Computed properties of Ni2PtSe6 (R-3)

Ni2PtSe6 was built from NiO2 (P-3m1) by replacing O by Se, then replacing 33.3% of the Ni by Pt in an ordered pattern.

r2SCAN+D3(BJ): meta-GGA DFT (our DFT code), gave the structure
HSE06+D3(BJ): hybrid DFT (our DFT code), relaxed for itself
rVV10: plane-wave DFT (our DFT code), relaxed for itself

Computing times, on virtual CPUs of a shared AMD EPYC server
Method | k-points | One run
r2SCAN+D3(BJ) (our DFT code) | 6×6×6 | 63 s on 1 CPU
r2SCAN+D3(BJ) (VASP) | 6×6×6 | not given
rVV10 (our DFT code) | 6×6×6 | 44 s on 1 CPU
OFR2 (VASP) | 6×6×6 | not given
r2SCAN+rVV10 (our DFT code) | 6×6×6 | 39 s on 1 CPU
HSE06+D3(BJ) (our DFT code) | 6×6×6 | 72 s on 8 CPUs
PBEsol+DMFT (w2dynamics) | 6×6×6 | not given
One run is the wall time to compute the 9-atom cell from scratch, at fixed geometry with those k-points, plus any analysis of its bands, orbitals and charges, which differs between methods. DMFT's k-points and times are for primitive cells, which can have fewer atoms, and one run covers its bands and all the iterations of its loop.

The properties listed below are for a state with no moment on Ni. HSE06+D3(BJ) (our DFT code): In tests on layered crystals, this functional made a layer's own lattice about 1% too small, and put the layers about 3% too close. HSE06+D3(BJ) tends to make a metal's bands too wide and its moments too large, so a GGA is often nearer to measurement. The density of states is a broadened average over interpolated bands, and can be 20% or more from the value at the Fermi level itself.

The crystal is trigonal (R-3). Its primitive cell in extended XYZ format, in Å:
9
Lattice="-3.6091 0 5.0063 1.8046 -3.1256 5.0063 1.8046 3.1256 5.0063" pbc="T T T"
Se -1.735 1.097 6.25
Se 1.818 0.954 6.25
Se -0.082 -2.051 6.25
Se -1.818 -0.954 8.769
Se 1.735 -1.097 8.769
Se 0.082 2.051 8.769
Pt 0 0 0
Ni 0 0 5.021
Ni 0 0 9.998

At 0 K, r2SCAN+D3(BJ) finds no imaginary vibration at the zone centre. Its r2SCAN+D3(BJ) energy of mixing from NiSe2 and PtSe2 in the P-3m1 structure is +9 meV/atom.

Property | Method and value
Formation energy (eV/atom) | r2SCAN+D3(BJ) gives −0.367, HSE06+D3(BJ) gives −0.394, rVV10 gives −0.284
Volume per atom (Å³) | r2SCAN+D3(BJ) gives 18.83, HSE06+D3(BJ) gives 17.60, rVV10 gives 19.91
Bulk modulus (GPa) | rVV10 gives 60
Density of states within 0.4 eV of E_F (states/eV per atom) | r2SCAN+D3(BJ) gives 0.39, HSE06+D3(BJ) gives 0.30, rVV10 gives 0.46

It has no band gap in r2SCAN+D3(BJ), and the states at the Fermi level are mainly Se p and Ni d. It has none in HSE06+D3(BJ) either. Dynamical mean-field theory (PBEsol+DMFT in w2dynamics; U = 8.5 eV and J = 0.93 eV on Ni d; a static U of 3 eV on Se p) describes the paramagnet at 600 K. Such results depend on U and J, and some true Mott insulators stay metals. The paramagnet is a Fermi liquid. It has a mass enhancement of 1.1 and no large unscreened d moment.